Relaxed structures: VCo2Zn

In VCo2Zn, every V atom was replaced by Cr, Fe, Zr or Nb. Each began in the structure of VCo2Zn, and the atoms and the lattice relaxed within its symmetry.

VCo2Zn (Fm-3m), spin-polarized, relaxed in r2SCAN (our DFT code):
{"group": "Fm-3m", "cell": {"a": 5.685}, "sites": [["Co", "8c", 0.25, 0.25, 0.25], ["V", "4a", 0, 0, 0], ["Zn", "4b", 0, 0, 0.5]]}

VCo2Zn (Fm-3m), spin-polarized, relaxed in PBEsol (our DFT code):
{"group": "Fm-3m", "cell": {"a": 5.643}, "sites": [["Co", "8c", 0.25, 0.25, 0.25], ["V", "4a", 0, 0, 0], ["Zn", "4b", 0, 0, 0.5]]}

VCo2Zn (Fm-3m), spin-polarized, relaxed in vdW-DF-cx (VASP):
{"group": "Fm-3m", "cell": {"a": 5.653}, "sites": [["Co", "8c", 0.25, 0.25, 0.25], ["V", "4a", 0, 0, 0], ["Zn", "4b", 0, 0, 0.5]]}

VCo2Zn (Fm-3m), spin-polarized, relaxed in TM (VASP):
{"group": "Fm-3m", "cell": {"a": 5.668}, "sites": [["Co", "8c", 0.25, 0.25, 0.25], ["V", "4a", 0, 0, 0], ["Zn", "4b", 0, 0, 0.5]]}

CrCo2Zn (Fm-3m), spin-polarized, relaxed in PBEsol (our DFT code):
{"group": "Fm-3m", "cell": {"a": 5.603}, "sites": [["Co", "8c", 0.25, 0.25, 0.25], ["Cr", "4a", 0, 0, 0], ["Zn", "4b", 0, 0, 0.5]]}

CrCo2Zn (Fm-3m), spin-polarized, relaxed in TM (VASP):
{"group": "Fm-3m", "cell": {"a": 5.619}, "sites": [["Co", "8c", 0.25, 0.25, 0.25], ["Cr", "4a", 0, 0, 0], ["Zn", "4b", 0, 0, 0.5]]}

FeCo2Zn (Fm-3m), spin-polarized, relaxed in vdW-DF-cx (VASP):
{"group": "Fm-3m", "cell": {"a": 5.62}, "sites": [["Co", "8c", 0.25, 0.25, 0.25], ["Fe", "4a", 0, 0, 0], ["Zn", "4b", 0, 0, 0.5]]}

FeCo2Zn (Fm-3m), spin-polarized, relaxed in TM (VASP):
{"group": "Fm-3m", "cell": {"a": 5.629}, "sites": [["Co", "8c", 0.25, 0.25, 0.25], ["Fe", "4a", 0, 0, 0], ["Zn", "4b", 0, 0, 0.5]]}

ZrCo2Zn (Fm-3m), relaxed in TM (VASP):
{"group": "Fm-3m", "cell": {"a": 5.965}, "sites": [["Co", "8c", 0.25, 0.25, 0.25], ["Zn", "4b", 0, 0, 0.5], ["Zr", "4a", 0, 0, 0]]}

NbCo2Zn (Fm-3m), spin-polarized, relaxed in r2SCAN (our DFT code):
{"group": "Fm-3m", "cell": {"a": 5.885}, "sites": [["Co", "8c", 0.25, 0.25, 0.25], ["Nb", "4a", 0, 0, 0], ["Zn", "4b", 0, 0, 0.5]]}

NbCo2Zn (Fm-3m), spin-polarized, relaxed in PBEsol (our DFT code):
{"group": "Fm-3m", "cell": {"a": 5.842}, "sites": [["Co", "8c", 0.25, 0.25, 0.25], ["Nb", "4a", 0, 0, 0], ["Zn", "4b", 0, 0, 0.5]]}

NbCo2Zn (Fm-3m), spin-polarized, relaxed in TM (VASP):
{"group": "Fm-3m", "cell": {"a": 5.864}, "sites": [["Co", "8c", 0.25, 0.25, 0.25], ["Nb", "4a", 0, 0, 0], ["Zn", "4b", 0, 0, 0.5]]}

ZrCo2Zn (I4/mmm), held on the lattice of VCo2Zn, spin-polarized, relaxed in r2SCAN (our DFT code):
{"group": "I4/mmm", "cell": {"a": 4.021, "c": 5.682}, "sites": [["Co", "4d", 0, 0.5, 0.25], ["Zn", "2b", 0, 0, 0.5], ["Zr", "2a", 0, 0, 0]]}

ZrCo2Zn (I4/mmm), held on the lattice of VCo2Zn, spin-polarized, relaxed in PBEsol (our DFT code):
{"group": "I4/mmm", "cell": {"a": 3.993, "c": 5.635}, "sites": [["Co", "4d", 0, 0.5, 0.25], ["Zn", "2b", 0, 0, 0.5], ["Zr", "2a", 0, 0, 0]]}

ZrCo2Zn (I4/mmm), held on the lattice of VCo2Zn, spin-polarized, relaxed in TM (VASP):
{"group": "I4/mmm", "cell": {"a": 4.008, "c": 5.667}, "sites": [["Co", "4d", 0, 0.5, 0.25], ["Zn", "2b", 0, 0, 0.5], ["Zr", "2a", 0, 0, 0]]}
